Crystal record: TaNbAsSb (Imm2)

TaNbAsSb was derived from TaNbAsP (Imm2; itself made from NbP by substitution) by replacing P by Sb.

How was it computed?
PBE: plane-wave DFT (GPAW), gave the structure
PET-OMAD-S: machine-learned potential, relaxed for itself

Computing times, on virtual CPUs of a shared server
Method | k-points | One run
PBE (GPAW) | 11×11×11 | 1.9 min on 8 CPUs
MS2 (VASP) | 11×11×11 | not given
PET-OMAD-S | n/a | under 1 s on 1 CPU
One run is the wall time to compute the 4-atom cell from scratch, at fixed geometry with those k-points, plus any analysis of its bands, orbitals and charges, which differs between methods.

The density of states is a broadened average over interpolated bands, and can be 20% or more from the value at the Fermi level itself. The Fermi velocity is from interpolated bands, which at times puts it 10 to 20% too low.

Where are the atoms?
The crystal is orthorhombic, Imm2 (No. 44), with a = 3.555 Å, b = 3.625 Å, c = 12.088 Å. Its sites are Sb 2a (0, 0, 0.0830); As 2b (1/2, 0, 0.3314); Nb 2a (0, 0, 0.4908); Ta 2b (0, 1/2, 0.2601).

What is known of its stability?
At 0 K, PET-OMAD-S finds no imaginary vibration in a supercell of 32 atoms.

What does the calculation predict?
Formation energy (eV/atom): PBE gives −0.320, PET-OMAD-S gives −0.379
Volume per atom (Å³): PBE gives 19.48, PET-OMAD-S gives 18.92
Bulk modulus (GPa): PET-OMAD-S gives 155
Density of states at E_F (states/eV per atom): PBE gives 0.23
Mean Fermi velocity (10⁵ m/s): PBE gives 3.6

It has no band gap in PBE, and the states at the Fermi level are mainly Nb d and Ta d.